Computed properties of CsKLaBiS4 (P2/m)

CsKLaBiS4 was modelled from Cs2LaBiSe4 (P2/m) by replacing 50% of the Cs by K in an ordered pattern, then replacing Se by S.

The geometry is from HSE06 (VASP, 450 eV cutoff) under symmetry constraints. Values from r2SCAN (VASP) and the machine-learned potential PET-OMat-S+D3(BJ) follow a separate relaxation.

Computing times, on virtual CPUs of a shared Intel Xeon server
Method | k-points | One run
HSE06 (VASP) | 2×4×2 | 3.2 min on 8 CPUs
r2SCAN (VASP) | 3×6×3 | 4.1 min on 1 CPU
r2SCAN+D3(BJ) (VASP) | 3×6×3 | 5.4 min on 1 CPU
mBEEF (VASP) | 3×6×3 | 4.8 min on 1 CPU
sX-LDA (VASP) | 2×3×2 | 3.1 min on 6 CPUs
PET-OMat-S+D3(BJ) | n/a | under 1 s on 1 CPU
One run is the wall time to compute the 8-atom cell from scratch, at fixed geometry with those k-points, plus any analysis of its bands, orbitals and charges, which differs between methods. Semilocal runs correct the energies, forces and stresses of HSE06 (VASP) for a coarse k-mesh, and a single run's time leaves them out.

Spin-orbit coupling is left out of the properties listed below, though the crystal holds Bi. The formation energy's elemental references include the S8 molecule. The HSE06 k-mesh is coarse, which can put its gap about 0.05 eV off.

The crystal is monoclinic (P2/m). Its primitive cell in extended XYZ format, in Å:
8
Lattice="7.3437 0 0.0019 0 4.2381 0 -2.4592 0 7.784" pbc="T T T"
S 0.008 0 5.398
S 4.877 0 2.388
S 1.226 2.119 2.351
S 3.658 2.119 5.435
K 0 0 0
Cs 3.672 2.119 0.001
La -1.23 2.119 3.892
Bi 2.442 0 3.893

Cs has 6 S at 3.39 to 3.41 Å; K has 6 S at 3.39 to 3.43 Å; La has 6 S at 2.88 to 2.90 Å.

Band gap (eV): HSE06 gives 2.71, r2SCAN gives 2.35
Formation energy (eV/atom): HSE06 gives −1.418, r2SCAN gives −1.535, PET-OMat-S+D3(BJ) gives −1.452
Volume per atom (Å³): HSE06 gives 30.29, r2SCAN gives 30.45, PET-OMat-S+D3(BJ) gives 29.59
Bulk modulus (GPa): PET-OMat-S+D3(BJ) gives 40

In HSE06 the gap is indirect; the valence edge is mainly S p; the conduction edge is mainly Bi p.

At 0 K, PET-OMat-S+D3(BJ) finds no imaginary vibration in a supercell of 16 atoms.